Relaxed structures: Zn2Ga3AlO8

Shear strain was applied to Zn2Ga3AlO8 between [1-100] and [0001]. The strain is the decrease of the right angle between them, in hundredths of a radian. Indices refer to the conventional cell of the ordered crystal (R-3m). On the cubic axes of the simpler crystal in which Al and Ga aren't told apart, [0001] is of the type <111> and [1-100] is of the type <211>. Only the atoms relaxed in the strained cells.

Zn2Ga3AlO8 (R-3m), +1.8% shear strain between [1-100] and [0001], relaxed in r2SCAN (VASP):
{"group": "C2/m", "cell": {"a": 10.154, "b": 5.871, "c": 5.79, "beta": 124.67}, "sites": [["Al", "2a", 0, 0, 0], ["Ga", "2c", 0, 0, 0.5], ["Ga", "4e", 0.25, 0.25, 0], ["O", "4i", 0.2315, 0, 0.2132], ["O", "4i", 0.2374, 0, 0.76], ["O", "8j", 0.0109, 0.2235, 0.7684], ["Zn", "4i", 0.1235, 0.5, 0.3744]]}

Zn2Ga3AlO8 (R-3m), +1.8% shear strain between [1-100] and [0001], relaxed in PBEsol (VASP):
{"group": "C2/m", "cell": {"a": 10.166, "b": 5.877, "c": 5.797, "beta": 124.68}, "sites": [["Al", "2a", 0, 0, 0], ["Ga", "2c", 0, 0, 0.5], ["Ga", "4e", 0.25, 0.25, 0], ["O", "4i", 0.2319, 0, 0.2139], ["O", "4i", 0.2376, 0, 0.76], ["O", "8j", 0.0107, 0.2239, 0.768], ["Zn", "4i", 0.1233, 0.5, 0.374]]}

Zn2Ga3AlO8 (R-3m), +3.6% shear strain between [1-100] and [0001], relaxed in r2SCAN (VASP):
{"group": "C2/m", "cell": {"a": 10.171, "b": 5.871, "c": 5.74, "beta": 124.11}, "sites": [["Al", "2a", 0, 0, 0], ["Ga", "2c", 0, 0, 0.5], ["Ga", "4f", 0.25, 0.25, 0.5], ["O", "4i", 0.2308, 0, 0.2477], ["O", "4i", 0.2366, 0, 0.7149], ["O", "8j", 0.0118, 0.2242, 0.2543], ["Zn", "4i", 0.1226, 0.5, 0.8729]]}

Zn2Ga3AlO8 (R-3m), +3.6% shear strain between [1-100] and [0001], relaxed in PBEsol (VASP):
{"group": "C2/m", "cell": {"a": 10.182, "b": 5.877, "c": 5.747, "beta": 124.11}, "sites": [["Al", "2a", 0, 0, 0], ["Ga", "2c", 0, 0, 0.5], ["Ga", "4f", 0.25, 0.25, 0.5], ["O", "4i", 0.2312, 0, 0.2478], ["O", "4i", 0.2368, 0, 0.7153], ["O", "8j", 0.0117, 0.2247, 0.2544], ["Zn", "4i", 0.1224, 0.5, 0.8727]]}

Zn2Ga3AlO8 (R-3m), +5.4% shear strain between [1-100] and [0001], relaxed in r2SCAN (VASP):
{"group": "C2/m", "cell": {"a": 10.173, "b": 5.871, "c": 5.691, "beta": 123.42}, "sites": [["Al", "2a", 0, 0, 0], ["Ga", "2c", 0, 0, 0.5], ["Ga", "4f", 0.25, 0.25, 0.5], ["O", "4i", 0.2302, 0, 0.2456], ["O", "4i", 0.2358, 0, 0.7151], ["O", "8j", 0.0128, 0.2249, 0.2553], ["Zn", "4i", 0.1216, 0.5, 0.873]]}

Zn2Ga3AlO8 (R-3m), +5.4% shear strain between [1-100] and [0001], relaxed in PBEsol (VASP):
{"group": "C2/m", "cell": {"a": 10.184, "b": 5.877, "c": 5.697, "beta": 123.42}, "sites": [["Al", "2a", 0, 0, 0], ["Ga", "2c", 0, 0, 0.5], ["Ga", "4f", 0.25, 0.25, 0.5], ["O", "4i", 0.2304, 0, 0.2457], ["O", "4i", 0.2361, 0, 0.7155], ["O", "8j", 0.0126, 0.2254, 0.2554], ["Zn", "4i", 0.1215, 0.5, 0.8728]]}
